Relaxed structures: Pt5InAs

In Pt5InAs, one In atom in 4 was replaced by Sn or Hg. All runs used one cell of 28 atoms, in which the atoms and the lattice relaxed.

Sn substituting for In in Pt5InAs (P4/mmm), 1 in 4, relaxed in PBE (VASP):
{"group": "I4/mmm", "cell": {"a": 8.111, "c": 14.362}, "sites": [["As", "8f", 0.25, 0.25, 0.25], ["In", "2a", 0, 0, 0], ["In", "4c", 0, 0.5, 0], ["Pt", "8h", 0.2487, 0.2487, 0.5], ["Pt", "16n", 0, 0.25, 0.1425], ["Pt", "16n", 0, 0.2502, 0.357], ["Sn", "2b", 0, 0, 0.5]]}

Hg substituting for In in Pt5InAs (P4/mmm), 1 in 4, relaxed in PBE (VASP):
{"group": "I4/mmm", "cell": {"a": 8.097, "c": 14.414}, "sites": [["As", "8f", 0.25, 0.25, 0.25], ["Hg", "2b", 0, 0, 0.5], ["In", "2a", 0, 0, 0], ["In", "4c", 0, 0.5, 0], ["Pt", "8h", 0.2479, 0.2479, 0], ["Pt", "16n", 0, 0.2498, 0.1431], ["Pt", "16n", 0, 0.2515, 0.3563]]}
